Relaxed structures: V2MoSi

One point defect at a time was put into V2MoSi: Si vacancy; Mo vacancy. The perfect cell has 32 atoms. Its lattice was held, and the atoms relaxed.

V2MoSi (Ama2), relaxed in r2SCAN+SOC:
{"group": "Ama2", "cell": {"a": 4.724, "b": 6.72, "c": 6.728}, "sites": [["Mo", "4b", 0.25, 0.1256, 0.3726], ["Si", "4b", 0.25, 0.2425, 0.7491], ["V", "4a", 0, 0, 0.9999], ["V", "4b", 0.25, 0.373, 0.1226]]}

A neutral Si vacancy in V2MoSi (Ama2), 32-atom cell, relaxed in r2SCAN:
31
Lattice="-4.7246 6.7204 0 -4.7246 -6.7204 0 4.7246 0 6.7264" pbc="T T T"
V -7.069 -0.001 0.008
V -0.018 -0.001 0.008
V -5.891 -2.526 0.805
V -5.92 4.195 0.805
V -3.543 -4.241 0.854
V -3.543 2.55 0.856
Si -3.543 -1.705 1.67
Si -5.902 1.724 1.677
Si -1.185 1.724 1.677
Si -3.543 5.007 1.668
Mo -5.909 -0.845 2.509
Mo -1.178 -0.845 2.509
Mo -3.543 0.855 2.512
Mo 1.181 0.884 2.594
V -4.727 -3.326 3.326
V -2.36 -3.326 3.326
V -0.009 -3.359 3.351
V -2.353 3.362 3.351
V 1.181 -0.918 4.148
V -3.543 -0.849 4.209
V -5.846 0.843 4.187
V -1.24 0.843 4.187
Si -1.182 -1.64 5.034
Si -1.18 5.08 5.034
Si -3.543 1.661 5.061
Mo -1.242 -4.229 5.852
Mo 1.181 -2.509 5.869
Mo -1.121 2.492 5.852
Mo 1.181 4.199 5.885
V -0.026 -0.004 6.723
V 2.389 -0.004 6.723

A neutral Si vacancy in V2MoSi (Ama2), 32-atom cell, relaxed in PBEsol:
31
Lattice="-4.6953 6.687 0 -4.6953 -6.687 0 4.6953 0 6.6943" pbc="T T T"
V -7.025 0 0.006
V -0.018 0 0.006
V -3.521 -4.215 0.839
V -5.858 -2.509 0.806
V -3.521 2.533 0.849
V -5.88 4.179 0.806
Si -3.521 -1.702 1.662
Si -5.867 1.718 1.668
Si -1.176 1.718 1.668
Si -3.521 4.983 1.661
Mo -5.871 -0.838 2.498
Mo -1.171 -0.838 2.498
Mo -3.521 0.847 2.497
Mo 1.174 0.869 2.569
V -4.692 -3.318 3.322
V -2.351 -3.318 3.322
V -0.01 -3.342 3.339
V -2.337 3.345 3.339
V 1.174 -0.899 4.134
V -3.521 -0.846 4.185
V -5.828 0.843 4.167
V -1.215 0.843 4.167
Si -1.176 -1.632 5.011
Si -3.521 1.647 5.029
Si -1.171 5.055 5.011
Mo -1.227 -4.205 5.825
Mo 1.174 -2.499 5.839
Mo -1.121 2.482 5.825
Mo 1.174 4.169 5.853
V -0.018 -0.001 6.691
V 2.365 -0.001 6.691

A neutral Si vacancy in V2MoSi (Ama2), 32-atom cell, relaxed in r2SCAN+SOC:
31
Lattice="-4.7242 6.7203 0 -4.7242 -6.7203 0 4.7242 0 6.7275" pbc="T T T"
V -7.067 -0.001 0.008
V -0.019 -0.001 0.008
V -5.89 -2.526 0.805
V -5.92 4.194 0.805
V -3.543 -4.241 0.855
V -3.543 2.55 0.856
Si -3.543 -1.704 1.671
Si -5.901 1.725 1.677
Si -1.185 1.725 1.677
Si -3.543 5.006 1.669
Mo -5.909 -0.844 2.509
Mo -1.178 -0.844 2.509
Mo -3.543 0.856 2.513
Mo 1.181 0.885 2.596
V -4.727 -3.325 3.326
V -2.359 -3.325 3.326
V -0.009 -3.359 3.352
V -2.353 3.361 3.352
V 1.181 -0.921 4.147
V -3.543 -0.849 4.21
V -5.844 0.842 4.188
V -1.242 0.842 4.188
Si -1.182 -1.64 5.035
Si -1.18 5.08 5.035
Si -3.543 1.661 5.063
Mo -1.243 -4.228 5.853
Mo 1.181 -2.509 5.871
Mo -1.119 2.492 5.853
Mo 1.181 4.2 5.886
V -0.028 -0.005 6.724
V 2.39 -0.005 6.724

A neutral Mo vacancy in V2MoSi (Ama2), 32-atom cell, relaxed in r2SCAN:
31
Lattice="-4.7246 6.7204 0 -4.7246 -6.7204 0 4.7246 0 6.7264" pbc="T T T"
V -5.905 -2.517 0.833
V -3.543 2.506 0.82
V -5.906 4.204 0.833
V -3.543 -4.272 0.921
Si -3.543 -1.735 1.681
Si -5.883 1.73 1.667
Si -1.204 1.73 1.667
Si -3.543 4.961 1.671
Mo -5.924 -0.833 2.497
Mo -1.163 -0.833 2.497
Mo -3.543 0.851 2.504
V -4.728 -3.332 3.367
V -2.359 -3.332 3.367
V -4.721 3.358 3.364
V -2.366 3.358 3.364
V 1.181 -0.789 4.104
V -3.543 -0.847 4.192
V -5.885 0.843 4.204
V -1.202 0.843 4.204
Si -1.17 -1.631 5.026
Si -1.192 5.089 5.026
Si -3.543 1.631 5.06
Si 1.181 1.638 5.051
Mo -1.182 -4.199 5.867
Mo -3.543 -2.517 5.872
Mo 1.181 -2.522 5.878
Mo -1.18 2.521 5.867
V -2.346 -0.015 6.712
V 0.001 0.001 6.716
V 2.362 0.001 6.716
V -0.017 6.705 6.712

A neutral Mo vacancy in V2MoSi (Ama2), 32-atom cell, relaxed in PBEsol:
31
Lattice="-4.6953 6.687 0 -4.6953 -6.687 0 4.6953 0 6.6943" pbc="T T T"
V -5.869 -2.501 0.828
V -3.521 2.494 0.816
V -5.869 4.186 0.828
V -3.521 -4.253 0.912
Si -3.521 -1.725 1.669
Si -5.854 1.72 1.661
Si -1.189 1.72 1.661
Si -3.521 4.942 1.664
Mo -5.886 -0.829 2.489
Mo -1.157 -0.829 2.489
Mo -3.521 0.845 2.49
V -4.693 3.34 3.348
V -2.35 3.34 3.348
V -4.697 -3.315 3.35
V -2.346 -3.315 3.35
V 1.174 -0.786 4.086
V -3.521 -0.842 4.17
V -5.851 0.839 4.181
V -1.192 0.839 4.181
Si -1.164 -1.623 5.004
Si -3.521 1.623 5.032
Si 1.174 1.626 5.023
Si -1.184 5.064 5.004
Mo -1.175 -4.18 5.84
Mo -3.521 -2.507 5.843
Mo 1.174 -2.51 5.848
Mo -1.172 2.507 5.84
V -2.335 -0.012 6.682
V -0.001 0.002 6.686
V 2.349 0.002 6.686
V -0.013 6.675 6.682

A neutral Mo vacancy in V2MoSi (Ama2), 32-atom cell, relaxed in r2SCAN+SOC:
31
Lattice="-4.7242 6.7203 0 -4.7242 -6.7203 0 4.7242 0 6.7275" pbc="T T T"
V -5.905 -2.517 0.833
V -3.543 2.506 0.82
V -5.906 4.204 0.833
V -3.543 -4.272 0.921
Si -3.543 -1.735 1.682
Si -5.882 1.731 1.666
Si -1.204 1.731 1.666
Si -3.543 4.96 1.671
Mo -5.924 -0.832 2.497
Mo -1.163 -0.832 2.497
Mo -3.543 0.851 2.504
V -4.728 -3.333 3.367
V -2.358 -3.333 3.367
V -4.721 3.358 3.365
V -2.366 3.358 3.365
V 1.181 -0.789 4.105
V -3.543 -0.847 4.192
V -5.885 0.844 4.204
V -1.202 0.844 4.204
Si -1.171 -1.63 5.026
Si -1.192 5.09 5.026
Si -3.543 1.63 5.061
Si 1.181 1.637 5.053
Mo -1.182 -4.198 5.868
Mo -3.543 -2.518 5.873
Mo 1.181 -2.522 5.879
Mo -1.18 2.522 5.868
V -2.345 -0.016 6.714
V 0.001 0.001 6.718
V 2.361 0.001 6.718
V -0.017 6.704 6.714
